Computed properties of ZrTiSeTe3 (Pm)

The starting structure is that of ZrTiTe4 (P2/m), with 1/4 of the Te replaced by Se in one ordered arrangement.

The geometry is from PBE+D3(BJ) (VASP, 450 eV cutoff) under symmetry constraints.

Computing times, on virtual CPUs of a shared server
Method | k-points | One run
PBE+D3(BJ) (VASP) | 5×8×3 | 3.3 min on 6 CPUs
One run is the wall time to compute the 12-atom cell from scratch, at fixed geometry with those k-points, plus any analysis of its bands, orbitals and charges, which differs between methods.

The density of states is a broadened average over interpolated bands, and can be 20% or more from the value at the Fermi level itself.

The crystal is monoclinic (Pm). Its primitive cell in extended XYZ format, in Å:
12
Lattice="6.5076 0 -0.0109 0 3.7338 0 -0.0484 0 12.7524" pbc="T T T"
Ti -0.007 0 12.707
Ti 6.442 0 6.302
Se 4.392 0 4.759
Se 0.937 1.867 11.219
Zr 3.144 1.867 12.67
Zr 3.291 1.867 6.297
Te 5.449 1.867 1.709
Te 0.999 1.867 4.589
Te 2.119 0 1.802
Te 5.494 1.867 8.114
Te 2.076 0 8.142
Te 4.371 0 10.891

Property | PBE+D3(BJ)
Formation energy (eV/atom) | −0.885
Density of states within 0.4 eV of E_F (states/eV per atom) | 0.39